Relaxed structures: GaAl5As6

In GaAl5As6, a fraction x of the As atoms was replaced by P. Every composition used one cell of 12 atoms with 6 of these sites, and the atoms and the lattice relaxed.

GaAl5P6 (C2/m), relaxed in PBE:
{"group": "C2/m", "cell": {"a": 13.173, "b": 3.604, "c": 8.585, "beta": 104.49}, "sites": [["Al", "2d", 0, 0.5, 0.5], ["Al", "4i", 0.1651, 0, 0.83], ["Al", "4i", 0.1665, 0.5, "1/3"], ["Ga", "2a", 0, 0, 0], ["P", "4i", 0.027, 0, 0.3084], ["P", "4i", 0.1421, 0.5, 0.0278], ["P", "4i", 0.195, 0.5, 0.6374]]}
